Relaxed structures: TaNbN2

One point defect at a time was put into strained TaNbN2: N vacancy; Ta vacancy; Nb-on-Ta antisite. The perfect cell has 32 atoms. Its lattice was held, and the atoms relaxed.

TaNbN2 (Amm2), under +3% of biaxial strain in the (11-20) plane, relaxed in PBE:
{"group": "Amm2", "cell": {"a": 5.766, "b": 2.926, "c": 5.309}, "sites": [["N", "4c", 0.2482, 0, 0.9999], ["Nb", "2b", 0.5, 0, 0.333], ["Ta", "2a", 0, 0, 0.6672]]}

A neutral N vacancy in TaNbN2 (Amm2), under +3% of biaxial strain in the (11-20) plane, 32-atom cell, relaxed in PBE:
31
Lattice="-5.7657 5.3094 0 -5.7657 -5.3094 0 0 5.3094 5.8525" pbc="T T T"
Ta -5.764 -1.785 0
N -10.101 0.003 0
N -7.193 -0.002 0
N -4.322 -0.006 0
Nb -8.651 1.785 0
Nb -2.878 1.825 0
Ta -5.762 3.494 0
N -4.343 -2.66 1.462
N -7.196 -2.637 1.473
Nb -8.65 -0.867 1.463
Nb -2.855 -0.903 1.47
Ta -5.761 0.872 1.462
N -7.197 2.633 1.467
N -4.339 2.657 1.488
Ta -5.784 6.205 1.463
Ta -5.773 -1.757 2.94
N -7.195 0.004 2.911
N -4.341 -0.001 2.928
Nb -8.648 1.761 2.941
Nb -2.882 1.761 2.911
Ta -5.773 3.553 2.912
N -7.195 5.313 2.941
N -4.341 5.308 2.924
Ta -5.784 0.896 4.39
N -4.343 2.65 4.39
N -10.105 2.657 4.365
N -7.196 2.672 4.379
Nb -8.65 4.443 4.39
Nb -2.855 4.406 4.382
Ta -5.761 6.181 4.39
N -7.197 7.942 4.385

A neutral Ta vacancy in TaNbN2 (Amm2), under +3% of biaxial strain in the (11-20) plane, 32-atom cell, relaxed in PBE:
{"group": "Fmm2", "cell": {"a": 11.531, "b": 11.705, "c": 10.619}, "sites": [["N", "8d", 0.1239, 0, 0.3762], ["N", "8d", 0.1283, 0, 0.8619], ["N", "16e", 0.1225, 0.2498, 0.8776], ["N", "16e", 0.1247, 0.1245, 0.6231], ["N", "16e", 0.1265, 0.1314, 0.1298], ["Nb", "8b", 0.25, 0.25, 0.2106], ["Nb", "8d", 0.2433, 0, 0.2069], ["Nb", "16e", 0.2449, 0.1242, 0.9592], ["Ta", "4a", 0, 0, 0.5402], ["Ta", "8c", 0, 0.1221, 0.789], ["Ta", "8c", 0, 0.1266, 0.2894], ["Ta", "8c", 0, 0.2462, 0.0457]]}

A neutral Nb-on-Ta antisite in TaNbN2 (Amm2), under +3% of biaxial strain in the (11-20) plane, 32-atom cell, relaxed in PBE:
{"group": "Fmm2", "cell": {"a": 11.531, "b": 11.705, "c": 10.619}, "sites": [["N", "8d", 0.124, 0, 0.375], ["N", "8d", 0.1246, 0, 0.8732], ["N", "16e", 0.1239, 0.25, 0.8753], ["N", "16e", 0.1242, 0.125, 0.6249], ["N", "16e", 0.1244, 0.1261, 0.1258], ["Nb", "4a", 0, 0, 0.0414], ["Nb", "8b", 0.25, 0.25, 0.2088], ["Nb", "8d", 0.2495, 0, 0.2083], ["Nb", "16e", 0.2496, 0.1249, 0.9585], ["Ta", "4a", 0, 0, 0.5411], ["Ta", "8c", 0, 0.1247, 0.7911], ["Ta", "8c", 0, 0.1253, 0.2911], ["Ta", "8c", 0, 0.2498, 0.0419]]}
